Relaxed structures: Pb4SSe3

One point defect at a time was put into Pb4SSe3: S vacancy; Se-on-S antisite. The perfect cell has 32 atoms. Its lattice was held, and the atoms relaxed.

Pb4SSe3 (P4/mmm), relaxed in vdW-DF-C09 (SIESTA):
{"group": "P4/mmm", "cell": {"a": 4.31, "c": 12.22}, "sites": [["Pb", "1c", 0.5, 0.5, 0], ["Pb", "1d", 0.5, 0.5, 0.5], ["Pb", "2g", 0, 0, 0.2551], ["S", "1b", 0, 0, 0.5], ["Se", "1a", 0, 0, 0], ["Se", "2h", 0.5, 0.5, 0.2511]]}

A neutral S vacancy in Pb4SSe3 (P4/mmm), 32-atom cell, relaxed in r2SCAN (VASP):
{"group": "I4/mmm", "cell": {"a": 8.665, "c": 24.567}, "sites": [["Pb", "4e", 0, 0, 0.1173], ["Pb", "4e", 0, 0, 0.3753], ["Pb", "8f", 0.25, 0.25, 0.25], ["Pb", "8g", 0, 0.5, 0.1224], ["Pb", "8h", 0.2486, 0.2486, 0.5], ["S", "2b", 0, 0, 0.5], ["S", "4c", 0, 0.5, 0], ["Se", "4d", 0, 0.5, 0.25], ["Se", "4e", 0, 0, 0.2473], ["Se", "16m", 0.2497, 0.2497, 0.1242]]}

A neutral S vacancy in Pb4SSe3 (P4/mmm), 32-atom cell, relaxed in PBEsol (VASP):
{"group": "I4/mmm", "cell": {"a": 8.557, "c": 24.279}, "sites": [["Pb", "4e", 0, 0, 0.1169], ["Pb", "4e", 0, 0, 0.3752], ["Pb", "8f", 0.25, 0.25, 0.25], ["Pb", "8g", 0, 0.5, 0.1225], ["Pb", "8h", 0.2485, 0.2485, 0.5], ["S", "2b", 0, 0, 0.5], ["S", "4c", 0, 0.5, 0], ["Se", "4d", 0, 0.5, 0.25], ["Se", "4e", 0, 0, 0.2467], ["Se", "16m", 0.2496, 0.2496, 0.1244]]}

A neutral S vacancy in Pb4SSe3 (P4/mmm), 32-atom cell, relaxed in vdW-DF-C09 (SIESTA):
{"group": "I4/mmm", "cell": {"a": 8.62, "c": 24.44}, "sites": [["Pb", "4e", 0, 0, 0.1148], ["Pb", "4e", 0, 0, 0.3752], ["Pb", "8f", 0.25, 0.25, 0.25], ["Pb", "8g", 0, 0.5, 0.1226], ["Pb", "8h", 0.2495, 0.2495, 0.5], ["S", "2b", 0, 0, 0.5], ["S", "4c", 0, 0.5, 0], ["Se", "4d", 0, 0.5, 0.25], ["Se", "4e", 0, 0, 0.2467], ["Se", "16m", 0.2495, 0.2495, 0.1243]]}

A neutral Se-on-S antisite in Pb4SSe3 (P4/mmm), 32-atom cell, relaxed in r2SCAN (VASP):
{"group": "I4/mmm", "cell": {"a": 8.665, "c": 24.567}, "sites": [["Pb", "4e", 0, 0, 0.125], ["Pb", "4e", 0, 0, 0.377], ["Pb", "8f", 0.25, 0.25, 0.25], ["Pb", "8g", 0, 0.5, 0.1222], ["Pb", "8h", 0.2466, 0.2466, 0.5], ["S", "2b", 0, 0, 0.5], ["S", "4c", 0, 0.5, 0], ["Se", "2a", 0, 0, 0], ["Se", "4d", 0, 0.5, 0.25], ["Se", "4e", 0, 0, 0.2512], ["Se", "16m", 0.25, 0.25, 0.3755]]}

A neutral Se-on-S antisite in Pb4SSe3 (P4/mmm), 32-atom cell, relaxed in PBEsol (VASP):
{"group": "I4/mmm", "cell": {"a": 8.557, "c": 24.279}, "sites": [["Pb", "4e", 0, 0, 0.1251], ["Pb", "4e", 0, 0, 0.3772], ["Pb", "8f", 0.25, 0.25, 0.25], ["Pb", "8g", 0, 0.5, 0.1223], ["Pb", "8h", 0.2465, 0.2465, 0.5], ["S", "2b", 0, 0, 0.5], ["S", "4c", 0, 0.5, 0], ["Se", "2a", 0, 0, 0], ["Se", "4d", 0, 0.5, 0.25], ["Se", "4e", 0, 0, 0.2513], ["Se", "16m", 0.25, 0.25, 0.1246]]}

A neutral Se-on-S antisite in Pb4SSe3 (P4/mmm), 32-atom cell, relaxed in vdW-DF-C09 (SIESTA):
{"group": "I4/mmm", "cell": {"a": 8.62, "c": 24.44}, "sites": [["Pb", "4e", 0, 0, 0.1252], ["Pb", "4e", 0, 0, 0.3773], ["Pb", "8f", 0.25, 0.25, 0.25], ["Pb", "8g", 0, 0.5, 0.1223], ["Pb", "8h", 0.2464, 0.2464, 0.5], ["S", "2b", 0, 0, 0.5], ["S", "4c", 0, 0.5, 0], ["Se", "2a", 0, 0, 0], ["Se", "4d", 0, 0.5, 0.25], ["Se", "4e", 0, 0, 0.2513], ["Se", "16m", 0.25, 0.25, 0.3754]]}
